Relaxed structures: Cd4ZnS4Te

Films of Cd4ZnS4Te with (11-20) faces were cut to different thicknesses. Each has the bulk's composition, and bare surfaces. Indices refer to the conventional cell of the ordered crystal (R3m). The in-plane lattice was held at the bulk's, and all atoms relaxed.

Cd4ZnS4Te (R3m), relaxed in PBEsol:
{"group": "R3m", "cell": {"a": 4.129, "c": 51.287}, "sites": [["Cd", "3a", 0, 0, 0.008], ["Cd", "3a", 0, 0, 0.196], ["Cd", "3a", 0, 0, 0.5943], ["Cd", "3a", 0, 0, 0.7972], ["S", "3a", 0, 0, 0.147], ["S", "3a", 0, 0, 0.3575], ["S", "3a", 0, 0, 0.5458], ["S", "3a", 0, 0, 0.7479], ["Te", "3a", 0, 0, 0.9535], ["Zn", "3a", 0, 0, 0.4027]]}

Cd4ZnS4Te (R3m), relaxed in r2SCAN+D3(BJ):
{"group": "R3m", "cell": {"a": 4.146, "c": 51.428}, "sites": [["Cd", "3a", 0, 0, 0.2029], ["Cd", "3a", 0, 0, 0.4055], ["Cd", "3a", 0, 0, 0.8039], ["Cd", "3a", 0, 0, 0.9921], ["S", "3a", 0, 0, 0.2522], ["S", "3a", 0, 0, 0.4542], ["S", "3a", 0, 0, 0.6424], ["S", "3a", 0, 0, 0.853], ["Te", "3a", 0, 0, 0.0465], ["Zn", "3a", 0, 0, 0.5974]]}

The (11-20) surface of Cd4ZnS4Te (R3m), 4.1 Å film, relaxed in HSE06:
20
Lattice="17.4124 -0.0094 0 -1.0003 7.1733 0 0 0 15.0647" pbc="T T F"
Te 14.527 3.119 5.891
S 11.419 0.027 6.361
S 7.342 4.339 6.383
S 0.306 6.218 6.414
S 4.128 1.612 6.701
Cd 13.65 0.801 7.149
Cd -0.519 3.971 7.062
Cd 9.578 5.025 7.2
Zn 2.376 6.69 7.222
Cd 6.444 2.231 7.306
Zn 2.876 3.103 7.842
Cd 5.944 5.818 7.759
Cd 10.078 1.439 7.865
Cd 13.15 4.388 7.916
Cd -0.019 0.385 8.002
S 3.628 5.198 8.363
S 7.842 0.753 8.681
S 0.806 2.631 8.651
S 10.919 3.613 8.703
Te 14.026 6.706 9.174

The (11-20) surface of Cd4ZnS4Te (R3m), 4.1 Å film, relaxed in PBEsol:
20
Lattice="17.261 0 0 -0.9878 7.0837 0 0 0 15.0647" pbc="T T F"
Te 14.413 3.08 5.893
S 11.32 0.033 6.343
S 7.282 4.291 6.368
S 0.318 6.138 6.394
S 4.087 1.598 6.688
Cd -0.511 3.919 7.088
Cd 13.524 0.8 7.176
Cd 9.493 4.97 7.22
Zn 2.356 6.609 7.231
Cd 6.385 2.209 7.318
Cd 5.891 5.75 7.746
Cd 9.987 1.428 7.845
Zn 2.85 3.068 7.833
Cd 13.03 4.342 7.889
Cd -0.017 0.377 7.977
S 3.593 5.139 8.377
S 7.776 0.75 8.696
S 0.812 2.596 8.67
S 10.826 3.575 8.722
Te 13.919 6.622 9.171

The (11-20) surface of Cd4ZnS4Te (R3m), 4.1 Å film, relaxed in r2SCAN:
20
Lattice="17.3884 -0.0065 0 -0.9978 7.1551 0 0 0 15.0647" pbc="T T F"
Te 14.514 3.113 5.877
S 11.414 0.02 6.347
S 7.341 4.316 6.374
S 0.312 6.212 6.402
S 4.112 1.604 6.723
Cd -0.521 3.971 7.074
Cd 13.631 0.811 7.168
Cd 9.566 5.013 7.218
Zn 2.361 6.674 7.227
Cd 6.43 2.224 7.329
Cd 5.931 5.802 7.736
Cd 10.065 1.435 7.847
Zn 2.86 3.097 7.837
Cd 13.133 4.389 7.897
Cd -0.022 0.393 7.991
S 3.613 5.182 8.342
S 7.84 0.739 8.691
S 0.811 2.634 8.663
S 10.915 3.598 8.717
Te 14.015 6.691 9.188

The (11-20) surface of Cd4ZnS4Te (R3m), 4.1 Å film, relaxed in r2SCAN+D3(BJ):
20
Lattice="17.3114 -0.0026 0 -0.9918 7.1119 0 0 0 15.0647" pbc="T T F"
Te 14.445 3.103 5.863
S 11.366 0.018 6.329
S 7.313 4.287 6.357
S 0.305 6.183 6.384
S 4.09 1.609 6.703
Cd -0.521 3.946 7.072
Cd 13.576 0.806 7.164
Cd 9.533 4.973 7.216
Zn 2.349 6.642 7.222
Cd 6.406 2.204 7.33
Cd 5.91 5.76 7.735
Cd 10.029 1.417 7.849
Zn 2.845 3.086 7.843
Cd 13.08 4.362 7.901
Cd -0.025 0.391 7.992
S 3.594 5.165 8.361
S 7.809 0.731 8.708
S 0.801 2.627 8.68
S 10.87 3.574 8.736
Te 13.949 6.659 9.201

The (11-20) surface of Cd4ZnS4Te (R3m), 6.2 Å film, relaxed in HSE06:
30
Lattice="17.4124 -0.0094 0 -1.0003 7.1733 0 0 0 17.1293" pbc="T T F"
Te 14.398 3.366 5.97
S 11.132 0.255 6.363
S 7.135 4.553 6.405
S 0.395 6.154 6.416
Cd 13.501 0.858 6.633
S 4.037 1.655 6.627
Cd -0.416 3.842 6.799
Cd 6.414 2.256 6.89
Cd 9.498 5.095 6.858
Zn 2.514 6.637 7.048
S 7.728 0.894 8.565
Cd 10.28 1.242 8.565
S 0.826 2.527 8.565
Zn 3.192 2.741 8.565
S 10.814 3.765 8.565
Cd 13.407 4.045 8.565
S 3.616 5.221 8.565
Cd 6.181 5.561 8.565
Te 14.047 6.779 8.565
Cd -0.555 7.159 8.565
Zn 2.514 6.637 10.081
Cd 6.414 2.256 10.24
Cd -0.416 3.842 10.331
Cd 9.498 5.095 10.272
Cd 13.501 0.858 10.496
S 4.037 1.655 10.503
S 7.135 4.553 10.725
S 0.395 6.154 10.714
S 11.132 0.255 10.766
Te 14.398 3.366 11.16

The (11-20) surface of Cd4ZnS4Te (R3m), 6.2 Å film, relaxed in PBEsol:
30
Lattice="17.261 0 0 -0.9878 7.0837 0 0 0 17.1293" pbc="T T F"
Te 14.271 3.34 5.982
S 11.029 0.268 6.36
S 7.067 4.511 6.4
S 0.403 6.085 6.411
S 3.987 1.64 6.635
Cd 13.377 0.863 6.696
Cd -0.426 3.803 6.85
Cd 6.343 2.243 6.944
Cd 9.406 5.046 6.912
Zn 2.488 6.559 7.101
S 7.677 0.873 8.565
Cd 10.207 1.211 8.565
S 0.839 2.486 8.565
Zn 3.177 2.71 8.565
S 10.739 3.71 8.565
Cd 13.309 3.97 8.565
S 3.596 5.138 8.565
Cd 6.14 5.477 8.565
Te 13.958 6.683 8.565
Cd -0.516 7.053 8.565
Zn 2.488 6.559 10.029
Cd 6.343 2.243 10.185
Cd 9.406 5.046 10.217
Cd -0.426 3.803 10.279
Cd 13.377 0.863 10.433
S 3.987 1.64 10.494
S 7.067 4.511 10.729
S 0.403 6.085 10.718
S 11.029 0.268 10.769
Te 14.271 3.34 11.147

The (11-20) surface of Cd4ZnS4Te (R3m), 6.2 Å film, relaxed in r2SCAN:
30
Lattice="17.3884 -0.0065 0 -0.9978 7.1551 0 0 0 17.1293" pbc="T T F"
Te 14.377 3.367 5.958
S 11.112 0.26 6.353
S 7.12 4.545 6.396
S 0.41 6.141 6.408
S 4.018 1.647 6.637
Cd 13.477 0.867 6.654
Cd -0.422 3.838 6.816
Cd 6.393 2.255 6.914
Cd 9.479 5.086 6.881
Zn 2.505 6.626 7.079
S 7.726 0.882 8.565
Cd 10.276 1.229 8.565
S 0.84 2.519 8.565
Zn 3.189 2.735 8.565
S 10.815 3.75 8.565
Cd 13.409 4.023 8.565
S 3.606 5.199 8.565
Cd 6.173 5.536 8.565
Te 14.045 6.764 8.565
Cd -0.531 7.135 8.565
Zn 2.505 6.626 10.051
Cd 6.393 2.255 10.215
Cd 9.479 5.086 10.249
Cd -0.422 3.838 10.313
Cd 13.477 0.867 10.476
S 4.018 1.647 10.492
S 7.12 4.545 10.733
S 0.41 6.141 10.722
S 11.112 0.26 10.777
Te 14.377 3.367 11.171

The (11-20) surface of Cd4ZnS4Te (R3m), 6.2 Å film, relaxed in r2SCAN+D3(BJ):
30
Lattice="17.3114 -0.0026 0 -0.9918 7.1119 0 0 0 17.1293" pbc="T T F"
Te 14.306 3.362 5.951
S 11.055 0.267 6.344
S 7.086 4.525 6.388
S 0.405 6.106 6.4
S 3.995 1.646 6.633
Cd 13.418 0.864 6.65
Cd -0.421 3.806 6.815
Cd 6.37 2.237 6.912
Cd 9.443 5.051 6.879
Zn 2.495 6.585 7.077
S 7.697 0.878 8.565
Cd 10.24 1.216 8.565
S 0.835 2.502 8.565
Zn 3.179 2.725 8.565
S 10.774 3.73 8.565
Cd 13.362 3.996 8.565
S 3.593 5.168 8.565
Cd 6.153 5.495 8.565
Te 13.985 6.733 8.565
Cd -0.522 7.081 8.565
Zn 2.495 6.585 10.052
Cd 6.37 2.237 10.217
Cd -0.421 3.806 10.314
Cd 9.443 5.051 10.25
Cd 13.418 0.864 10.479
S 3.995 1.646 10.496
S 7.086 4.525 10.742
S 0.405 6.106 10.729
S 11.055 0.267 10.786
Te 14.306 3.362 11.178

The (11-20) surface of Cd4ZnS4Te (R3m), 8.3 Å film, relaxed in HSE06:
40
Lattice="17.4124 -0.0094 0 -1.0003 7.1733 0 0 0 19.194" pbc="T T F"
Te 14.477 3.318 5.746
S 11.122 0.255 6.318
S 7.104 4.538 6.356
S 0.409 6.159 6.402
Cd 13.48 0.916 6.649
S 4.054 1.654 6.724
Cd -0.453 3.877 6.882
Cd 9.425 5.135 6.946
Cd 6.413 2.291 7.086
Zn 2.47 6.659 7.206
Cd 13.285 4.133 8.157
Cd 0.341 0.073 8.393
Cd 10.259 1.284 8.443
Cd 6.107 5.618 8.399
Zn 3.158 2.817 8.526
S 0.81 2.576 8.62
S 10.77 3.794 8.572
Te 13.969 6.808 8.587
S 7.726 0.908 8.692
S 3.577 5.252 8.666
S 4.077 1.666 10.528
S 7.226 4.494 10.502
S 11.27 0.207 10.622
Te 14.469 3.222 10.607
S 0.31 6.162 10.574
Zn 2.658 6.404 10.668
Cd 6.608 2.031 10.795
Cd -0.159 3.659 10.801
Cd 9.759 4.871 10.751
Cd 13.785 0.547 11.037
Zn 2.971 3.073 11.988
Cd 5.912 5.878 12.108
Cd 9.925 1.548 12.248
Cd 0.047 0.29 12.312
Cd 12.98 4.503 12.545
S 3.554 5.241 12.47
S 7.604 0.952 12.838
S 0.909 2.572 12.792
S 10.622 3.842 12.876
Te 13.977 6.905 13.448

The (11-20) surface of Cd4ZnS4Te (R3m), 8.3 Å film, relaxed in PBEsol:
40
Lattice="17.261 0 0 -0.9878 7.0837 0 0 0 19.194" pbc="T T F"
Te 14.367 3.28 5.757
S 11.016 0.27 6.328
S 7.039 4.49 6.364
S 0.414 6.089 6.411
Cd 13.348 0.932 6.735
S 4.01 1.639 6.752
Cd -0.461 3.837 6.944
Cd 9.327 5.094 7.018
Cd 6.345 2.283 7.165
Zn 2.438 6.584 7.263
Cd 13.181 4.071 8.145
Cd 0.345 0.061 8.403
Cd 6.054 5.542 8.405
Cd 10.179 1.268 8.454
S 0.818 2.538 8.64
Zn 3.141 2.78 8.553
S 10.693 3.75 8.592
Te 13.861 6.718 8.621
S 7.672 0.89 8.72
S 3.548 5.178 8.682
S 4.042 1.636 10.512
S 7.178 4.432 10.474
S 11.186 0.208 10.602
Te 14.355 3.176 10.573
S 0.324 6.079 10.554
Zn 2.647 6.322 10.641
Cd 9.685 4.81 10.74
Cd 6.548 2 10.789
Cd -0.149 3.603 10.791
Cd 13.675 0.529 11.049
Zn 2.932 3.042 11.931
Cd 5.851 5.825 12.029
Cd 0.033 0.296 12.25
Cd 9.821 1.552 12.176
S 3.516 5.181 12.442
Cd 12.854 4.474 12.459
S 7.533 0.949 12.83
S 0.908 2.547 12.783
S 10.522 3.812 12.866
Te 13.873 6.821 13.437

The (11-20) surface of Cd4ZnS4Te (R3m), 8.3 Å film, relaxed in r2SCAN:
40
Lattice="17.3884 -0.0065 0 -0.9978 7.1551 0 0 0 19.194" pbc="T T F"
Te 14.467 3.312 5.73
S 11.098 0.26 6.309
S 7.09 4.526 6.344
S 0.424 6.147 6.394
Cd 13.449 0.931 6.676
S 4.04 1.647 6.75
Cd -0.458 3.875 6.907
Cd 9.399 5.131 6.978
Cd 6.397 2.297 7.132
Zn 2.457 6.649 7.235
Cd 13.281 4.113 8.144
Cd 0.35 0.073 8.387
Cd 10.251 1.275 8.446
Cd 6.09 5.599 8.388
Zn 3.156 2.808 8.543
S 0.822 2.572 8.632
S 10.767 3.781 8.578
Te 13.958 6.791 8.592
S 7.722 0.896 8.714
S 3.563 5.234 8.666
S 4.062 1.656 10.528
S 7.223 4.474 10.48
S 11.266 0.203 10.616
Te 14.457 3.213 10.602
S 0.324 6.15 10.562
Cd 9.753 4.852 10.748
Zn 2.657 6.386 10.651
Cd 6.589 2.022 10.806
Cd -0.149 3.651 10.807
Cd 13.78 0.536 11.05
Zn 2.956 3.071 11.959
Cd 5.898 5.875 12.062
Cd 9.898 1.554 12.216
Cd 0.04 0.298 12.287
S 3.541 5.225 12.444
Cd 12.95 4.508 12.518
S 0.923 2.57 12.8
S 7.588 0.948 12.85
S 10.599 3.837 12.885
Te 13.968 6.889 13.464

The (11-20) surface of Cd4ZnS4Te (R3m), 8.3 Å film, relaxed in r2SCAN+D3(BJ):
40
Lattice="17.3114 -0.0026 0 -0.9918 7.1119 0 0 0 19.194" pbc="T T F"
Te 14.403 3.301 5.723
S 11.04 0.268 6.303
S 7.056 4.502 6.335
S 0.42 6.111 6.387
Cd 13.387 0.929 6.684
S 4.02 1.645 6.748
Cd -0.457 3.845 6.916
Cd 9.359 5.1 6.984
Cd 6.374 2.28 7.143
Zn 2.445 6.609 7.237
Cd 13.228 4.089 8.139
Cd 0.348 0.068 8.383
Cd 10.212 1.266 8.448
Cd 6.065 5.562 8.384
Zn 3.145 2.795 8.547
S 0.818 2.556 8.642
S 10.725 3.762 8.585
Te 13.896 6.757 8.6
S 7.692 0.89 8.727
S 3.548 5.203 8.673
S 4.044 1.648 10.521
S 7.197 4.446 10.467
S 11.221 0.207 10.609
Te 14.392 3.201 10.594
S 0.322 6.112 10.552
Zn 2.649 6.351 10.647
Cd 9.716 4.822 10.746
Cd 6.561 2.006 10.81
Cd -0.148 3.624 10.811
Cd 13.724 0.533 11.055
Zn 2.941 3.053 11.957
Cd 5.878 5.836 12.051
Cd 9.855 1.544 12.21
Cd 0.039 0.289 12.278
S 3.524 5.201 12.446
Cd 12.891 4.485 12.51
S 0.916 2.555 12.807
S 7.552 0.946 12.859
S 10.545 3.824 12.891
Te 13.907 6.857 13.471
